Relaxed structures: InAlP2

A uniaxial stress strained InAlP2 along [110]. Positive strain is tensile. Indices refer to the conventional cell of the ordered crystal (P-4m2). On the cubic axes of the simpler crystal in which Al and In aren't told apart, [110] is of the type <100>. The atoms and the rest of the lattice relaxed, so that the only stress is the imposed one.

InAlP2 (P-4m2), -1.6% uniaxial strain along [110], relaxed in PBEsol (Quantum ESPRESSO):
{"group": "C222", "cell": {"a": 5.577, "b": 5.7, "c": 5.699}, "sites": [["Al", "2c", 0, 0.5, 0.5], ["In", "2a", 0, 0, 0], ["P", "4k", 0.25, 0.25, 0.2719]]}

InAlP2 (P-4m2), -1.6% uniaxial strain along [110], relaxed in PBE (GPAW):
{"group": "C222", "cell": {"a": 5.626, "b": 5.749, "c": 5.759}, "sites": [["Al", "2c", 0, 0.5, 0.5], ["In", "2a", 0, 0, 0], ["P", "4k", 0.25, 0.25, 0.2723]]}

InAlP2 (P-4m2), -0.8% uniaxial strain along [110], relaxed in PBEsol (Quantum ESPRESSO):
{"group": "C222", "cell": {"a": 5.623, "b": 5.684, "c": 5.682}, "sites": [["Al", "2c", 0, 0.5, 0.5], ["In", "2a", 0, 0, 0], ["P", "4k", 0.25, 0.25, 0.272]]}

InAlP2 (P-4m2), -0.8% uniaxial strain along [110], relaxed in PBE (GPAW):
{"group": "C222", "cell": {"a": 5.672, "b": 5.733, "c": 5.743}, "sites": [["Al", "2c", 0, 0.5, 0.5], ["In", "2a", 0, 0, 0], ["P", "4k", 0.25, 0.25, 0.2724]]}

InAlP2 (P-4m2), +0.8% uniaxial strain along [110], relaxed in PBEsol (Quantum ESPRESSO):
{"group": "C222", "cell": {"a": 5.653, "b": 5.713, "c": 5.649}, "sites": [["Al", "2c", 0, 0.5, 0.5], ["In", "2a", 0, 0, 0], ["P", "4k", 0.25, 0.25, 0.7279]]}

InAlP2 (P-4m2), +0.8% uniaxial strain along [110], relaxed in PBE (GPAW):
{"group": "C222", "cell": {"a": 5.703, "b": 5.763, "c": 5.711}, "sites": [["Al", "2c", 0, 0.5, 0.5], ["In", "2a", 0, 0, 0], ["P", "4k", 0.25, 0.25, 0.7275]]}

InAlP2 (P-4m2), +1.6% uniaxial strain along [110], relaxed in PBEsol (Quantum ESPRESSO):
{"group": "C222", "cell": {"a": 5.638, "b": 5.759, "c": 5.633}, "sites": [["Al", "2c", 0, 0.5, 0.5], ["In", "2a", 0, 0, 0], ["P", "4k", 0.25, 0.25, 0.7278]]}

InAlP2 (P-4m2), +1.6% uniaxial strain along [110], relaxed in PBE (GPAW):
{"group": "C222", "cell": {"a": 5.688, "b": 5.809, "c": 5.696}, "sites": [["Al", "2c", 0, 0.5, 0.5], ["In", "2a", 0, 0, 0], ["P", "4k", 0.25, 0.25, 0.7274]]}

InAlP2 (P-4m2), +1.6% uniaxial strain along [110], other dimensions held, relaxed in PBEsol (Quantum ESPRESSO):
{"group": "C222", "cell": {"a": 5.668, "b": 5.759, "c": 5.665}, "sites": [["Al", "2c", 0, 0.5, 0.5], ["In", "2a", 0, 0, 0], ["P", "4k", 0.25, 0.25, 0.728]]}

InAlP2 (P-4m2), +1.6% uniaxial strain along [110], other dimensions held, relaxed in PBE (GPAW):
{"group": "C222", "cell": {"a": 5.718, "b": 5.809, "c": 5.727}, "sites": [["Al", "2c", 0, 0.5, 0.5], ["In", "2a", 0, 0, 0], ["P", "4k", 0.25, 0.25, 0.7275]]}
